Computed properties of Pb2ZnSn3Se6 (C2/m)

Pb2ZnSn3Se6 was built from Pb2CdSn3S6 (C2/m; itself made from PbSnS2 by substitution) by replacing S by Se, then replacing Cd by Zn.

Method
Our DFT code relaxed the cell in r2SCAN, with our DFT code's soft PAW datasets, plane waves to 500 eV, Gaussian smearing of 0.02 eV. That geometry also served for the hybrid HSE06 (VASP). A copy was also relaxed with PBEsol (our DFT code).

Computing times, on virtual CPUs of a shared AMD EPYC server
Method | k-points | One run
r2SCAN (our DFT code) | 6×3×6 | 2.5 min on 1 CPU
PBEsol (our DFT code) | 6×3×6 | 92 s on 1 CPU
rSCAN (VASP) | 6×3×6 | not given
r2SCAN0 (VASP) | 3×2×3 | not given
HSE06 (VASP) | 3×2×3 | not given
One run is the wall time to compute the 12-atom cell from scratch, at fixed geometry with those k-points, plus any analysis of its bands, orbitals and charges, which differs between methods.

A machine-learned potential finds that this structure, once disturbed, distorts and gains at least 19 meV per atom. Spin-orbit coupling is left out of the properties listed below, though the crystal holds Pb.

Structure
The crystal is monoclinic (C2/m). Its primitive cell in fractional coordinates:
a, b, c = 4.289, 8.559, 9.55 Å; α, β, γ = 105.72°, 102.98°, 90°
Se 0.5074 0.2562 0.0147
Se 0.1666 0.1066 0.3332
Se 0.8334 0.8934 0.6668
Se 0.4926 0.7438 0.9853
Se 0.1348 0.5798 0.2696
Se 0.8652 0.4202 0.7304
Zn 0 0.5 0
Sn 0.3405 0.6532 0.681
Sn 0.6595 0.3468 0.319
Sn 0 0 0
Pb 0.6627 0.8378 0.3254
Pb 0.3373 0.1622 0.6746

Stability
At 0 K, r2SCAN finds it unstable, with imaginary vibration at the zone centre (down to 88i cm⁻¹).

Properties
Method | Band gap (eV) | Formation energy (eV/atom) | Volume per atom (Å³) | Bulk modulus (GPa)
r2SCAN | 0.50 | −0.504 | 27.35 | n/a
HSE06 | 0.70 | n/a | n/a | n/a
PBEsol | 0.10 | −0.444 | 26.10 | 43

In r2SCAN the gap is indirect; the valence edge is mainly Se p and Sn s; the conduction edge is mainly Sn p and Pb p. r2SCAN0 typically makes a semiconductor's gap 0.7 eV too wide. The hybrid r2SCAN0 in the program VASP disagrees on the band gap, giving 1.42 eV.